Relaxed structures: Mg2SnSe6O

In a sheet of Mg2SnSe6O, every Mg atom was replaced by Be or Ca. Each began in the structure of Mg2SnSe6O, and the atoms and the in-plane lattice relaxed within its symmetry.

A sheet of Be2SnSe6O, unstable to distortion according to a learned potential, relaxed in PBE (VASP):
10
Lattice="6.429 0 0 -3.2145 5.5677 0 0 0 16.4348" pbc="T T F"
Se -0.837 1.948 6.518
Se 1.946 3.869 6.518
Se -1.109 5.319 6.518
Be 0 0 6.809
Sn 3.215 1.856 7.469
Be 0 3.712 7.933
O 3.215 1.856 9.481
Se 0.894 2.582 9.909
Se -1.426 3.503 9.909
Se 0.532 5.051 9.909

A sheet of Ca2SnSe6O, unstable to distortion according to a learned potential, relaxed in PBE (VASP):
10
Lattice="7.4347 0 0 -3.7173 6.4386 0 0 0 16.9958" pbc="T T F"
Ca 0 0 6.462
Se 2.759 0.097 6.586
Se 5.972 2.341 6.586
Se 2.422 4.001 6.586
Sn 3.717 2.146 7.829
Ca 0 4.292 7.991
O 3.717 2.146 9.785
Se 1.104 3.405 10.585
Se -1.321 3.78 10.585
Se 0.217 5.693 10.585
